Computed properties of Ag7Al3 (C2/m)

The starting structure is a calculated one from the Alexandria database (agm002252926).

The geometry is from r2SCAN (VASP, 450 eV cutoff) under symmetry constraints. Values from PBEsol (VASP) and the machine-learned potential SevenNet-l3i5 follow a separate relaxation.

Computing times, on virtual CPUs of a shared AMD EPYC server
Method | k-points | One run
r2SCAN (VASP) | 8×8×6 | 4.1 min on 8 CPUs
PBEsol (VASP) | 8×8×6 | 2.3 min on 4 CPUs
SevenNet-l3i5 | n/a | under 1 s on 1 CPU
One run is the wall time to compute the 10-atom cell from scratch, at fixed geometry with those k-points, plus any analysis of its bands, orbitals and charges, which differs between methods.

The density of states is a broadened average over interpolated bands, and can be 20% or more from the value at the Fermi level itself. The k-mesh alone can make changes of about 3% in the density of states, so its trend here is hardly resolved.

Formation energy (eV/atom): r2SCAN gives −0.037, PBEsol gives −0.101, SevenNet-l3i5 gives −0.078
Volume per atom (Å³): r2SCAN gives 16.52, PBEsol gives 16.13, SevenNet-l3i5 gives 17.21
Bulk modulus (GPa): SevenNet-l3i5 gives 90
Density of states at E_F (states/eV per atom): r2SCAN gives 0.23, PBEsol gives 0.24

It has no band gap in r2SCAN, and the states at the Fermi level are mainly Ag d and Ag p. With 11×11×8 k-points in place of 8×8×6, r2SCAN gives a density of states at E_F of 0.27 states/eV per atom.

At 0 K, SevenNet-l3i5 finds a vibration that is very soft or unstable.

{"space_group": "C2/m (No. 12)", "abc_angstrom": [14.55, 4.084, 5.696], "angles": [90, 102.43, 90], "sites": [["Al", "2c", 0, 0, 0.5], ["Al", "4i", 0.1987, 0, 0.1106], ["Ag", "2a", 0, 0, 0], ["Ag", "4i", 0.2028, 0, 0.6121], ["Ag", "4i", 0.3931, 0, 0.1844], ["Ag", "4i", 0.595, 0, 0.3103]]}